Computed properties of KHf2PbS6 (C2/c)

KHf2PbS6 was derived from NaTi2PbO6 (C2/c) by replacing Na by K, then replacing Ti by Hf, then replacing O by S.

The geometry is from r2SCAN (VASP, 520 eV cutoff) under symmetry constraints. Values from PBEsol (VASP) and the machine-learned potential MACE-MPA-0 follow a separate relaxation.

Computing times, on virtual CPUs of a shared Intel Xeon server
Method | k-points | One run
r2SCAN (VASP) | 4×4×5 | 4.5 min on 16 CPUs
PBEsol (VASP) | 4×4×5 | 2.7 min on 12 CPUs
MACE-MPA-0 | n/a | under 1 s on 1 CPU
One run is the wall time to compute the 20-atom cell from scratch, at fixed geometry with those k-points, plus any analysis of its bands, orbitals and charges, which differs between methods.

An atom moved by 1.1 Å as the cell relaxed, so its bonds may not be those that it was built with. The cell's proportions changed by 41% as it relaxed. The formation energy's elemental references include the S8 molecule. The density of states is a broadened average over interpolated bands, and can be 20% or more from the value at the Fermi level itself.

data_KHf2PbS6
_symmetry_space_group_name_H-M 'C2/c'
_symmetry_Int_Tables_number 15
_cell_length_a 14.478
_cell_length_b 11.124
_cell_length_c 6.773
_cell_angle_alpha 90
_cell_angle_beta 111.12
_cell_angle_gamma 90
loop_
_atom_site_label
_atom_site_fract_x
_atom_site_fract_y
_atom_site_fract_z
S1 0.149 0.5787 0.0663
S2 0.142 0.2691 0.032
S3 0.1304 0.0475 0.6488
K1 0 0.1793 0.25
Hf1 0.234 0.0794 0.0141
Pb1 0 0.5822 0.25

Formation energy (eV/atom): r2SCAN gives −1.358, PBEsol gives −1.166, MACE-MPA-0 gives −1.191
Volume per atom (Å³): r2SCAN gives 25.44, PBEsol gives 24.66, MACE-MPA-0 gives 27.20
Bulk modulus (GPa): MACE-MPA-0 gives 14
Density of states within 0.4 eV of E_F (states/eV per atom): r2SCAN gives 0.48, PBEsol gives 0.48

It has no band gap in r2SCAN, and the states at the Fermi level are mainly S p.

At 0 K, MACE-MPA-0 finds no imaginary vibration in a supercell of 40 atoms.